Relaxed structures: InBN2

Hydrostatic pressure was applied to InBN2. The atoms and the lattice relaxed at each pressure.

InBN2 (R3m), unstable to distortion according to a learned potential, relaxed in PBEsol (GPAW):
{"group": "R3m", "cell": {"a": 3.044, "c": 15.5}, "sites": [["B", "3a", 0, 0, 0.9932], ["In", "3a", 0, 0, 0.4968], ["N", "3a", 0, 0, 0.3604], ["N", "3a", 0, 0, 0.8996]]}

InBN2 (R3m), at 2.5 GPa, relaxed in PBEsol (GPAW):
{"group": "R3m", "cell": {"a": 3.026, "c": 15.471}, "sites": [["B", "3a", 0, 0, 0.9934], ["In", "3a", 0, 0, 0.4965], ["N", "3a", 0, 0, 0.3603], ["N", "3a", 0, 0, 0.8998]]}

InBN2 (R3m), at 5 GPa, relaxed in PBEsol (GPAW):
{"group": "R3m", "cell": {"a": 3.008, "c": 15.444}, "sites": [["B", "3a", 0, 0, 0.9936], ["In", "3a", 0, 0, 0.4962], ["N", "3a", 0, 0, 0.3602], ["N", "3a", 0, 0, 0.9]]}

InBN2 (R3m), at 10 GPa, relaxed in PBEsol (GPAW):
{"group": "R3m", "cell": {"a": 2.977, "c": 15.393}, "sites": [["B", "3a", 0, 0, 0.9939], ["In", "3a", 0, 0, 0.4957], ["N", "3a", 0, 0, 0.3601], ["N", "3a", 0, 0, 0.9003]]}
